Computed properties of Ti2Ta2Se7Te (Pm)

Ti2Ta2Se7Te was built from Hf2Ta2Se7Te (Pm; itself made from HfSe2 by substitution) by replacing Hf by Ti.

Method
VASP relaxed the cell in r2SCAN+D3(BJ), with PBE PAW potentials (Ti_sv, Se, Te, Ta_pv), a 450 eV cutoff, Gaussian smearing of 0.1 eV. A copy was also relaxed with rev-vdW-DF2 (VASP).

Computing times, on virtual CPUs of a shared Intel Xeon server
Method | k-points | One run
r2SCAN+D3(BJ) (VASP) | 6×10×3 | 3.7 min on 8 CPUs
rev-vdW-DF2 (VASP) | 6×10×3 | 2.5 min on 8 CPUs
TM (VASP) | 6×10×3 | 25 min on 6 CPUs
One run is the wall time to compute the 12-atom cell from scratch, at fixed geometry with those k-points, plus any analysis of its bands, orbitals and charges, which differs between methods.

The density of states is a broadened average over interpolated bands, and can be 20% or more from the value at the Fermi level itself.

Structure
The crystal is monoclinic (Pm). Its primitive cell in POSCAR format:
Ti2Ta2Se7Te
1.0
6.1274 0 -0.0036
0 3.5273 0
-0.007 0 12.5794
Se Te Ti Ta
7 1 2 2
Direct
0.1658 0.5 0.3774
0.168 0.5 0.8729
0.3342 0 0.633
0.6684 0 0.3763
0.8338 0.5 0.1137
0.665 0 0.8693
0.833 0.5 0.6336
0.332 0 0.1348
0.9929 0 0.9901
0.506 0.5 0.9887
0.0005 0 0.506
0.5003 0.5 0.5042

Properties
Property | Method and value
Formation energy (eV/atom) | r2SCAN+D3(BJ) gives −1.043, rev-vdW-DF2 gives −0.916
Volume per atom (Å³) | r2SCAN+D3(BJ) gives 22.66, rev-vdW-DF2 gives 22.39
Density of states within 0.4 eV of E_F (states/eV per atom) | r2SCAN+D3(BJ) gives 0.43, rev-vdW-DF2 gives 0.48

It has no band gap in r2SCAN+D3(BJ), and the states at the Fermi level are mainly Ta d and Ti d.